Ba4SrAu5 (P4/mmm)

The starting structure is a calculated one from the Alexandria database (agm006118836).

Method
The geometry is from r2SCAN (our DFT code, 500 eV cutoff) under symmetry constraints. Single-point runs followed with the hybrid HSE06 (our DFT code). Values from PBEsol (our DFT code) and the machine-learned potential PET-MAD-S 1.6 follow a separate relaxation.

Computing times, on virtual CPUs of a shared AMD EPYC server
Method | k-points | One run
r2SCAN (our DFT code) | 8×8×2 | 1.7 min on 1 CPU
r2SCAN (VASP) | 8×8×2 | not given
PBEsol (our DFT code) | 8×8×2 | 69 s on 1 CPU
r2SCAN+rVV10 (our DFT code) | 8×8×2 | 61 s on 1 CPU
HSE06 (our DFT code) | 8×8×2 | 53 s on 8 CPUs
PET-MAD-S 1.6 | n/a | under 1 s on 1 CPU
One run is the wall time to compute the 10-atom cell from scratch, at fixed geometry with those k-points, plus any analysis of its bands, orbitals and charges, which differs between methods.

HSE06 tends to make a metal's bands too wide and its moments too large, so a GGA is often nearer to measurement. The density of states is a broadened average over interpolated bands, and can be 20% or more from the value at the Fermi level itself.

Structure
The crystal is tetragonal (P4/mmm). Its primitive cell in JSON:
{"lattice_angstrom": [[3.9621, 0.0, 0.0], [0.0, 3.9621, 0.0], [0.0, 0.0, 19.6806]], "species": ["Sr", "Ba", "Ba", "Ba", "Ba", "Au", "Au", "Au", "Au", "Au"], "fractional": [[0.0, 0.0, 0.0], [0.0, 0.0, 0.1946], [0.0, 0.0, 0.8054], [0.0, 0.0, 0.3984], [0.0, 0.0, 0.6016], [0.5, 0.5, 0.5], [0.5, 0.5, 0.0894], [0.5, 0.5, 0.9106], [0.5, 0.5, 0.2964], [0.5, 0.5, 0.7036]]}

Properties
Property | r2SCAN | HSE06 | PBEsol | PET-MAD-S 1.6
Formation energy (eV/atom) | −0.764 | n/a | −0.657 | −0.809
Volume per atom (Å³) | 30.90 | n/a | 29.28 | 30.71
Bulk modulus (GPa) | n/a | n/a | 40 | 42
Density of states at E_F (states/eV per atom) | 0.74 | 0.66 | 0.73 | n/a
Shear modulus (GPa) | n/a | n/a | 17 | 19
Debye temperature from elasticity (K) | n/a | n/a | 147 | 156

It has no band gap in r2SCAN. It has none in HSE06 either.

Stability
At 0 K, PBEsol finds no imaginary vibration at the zone centre.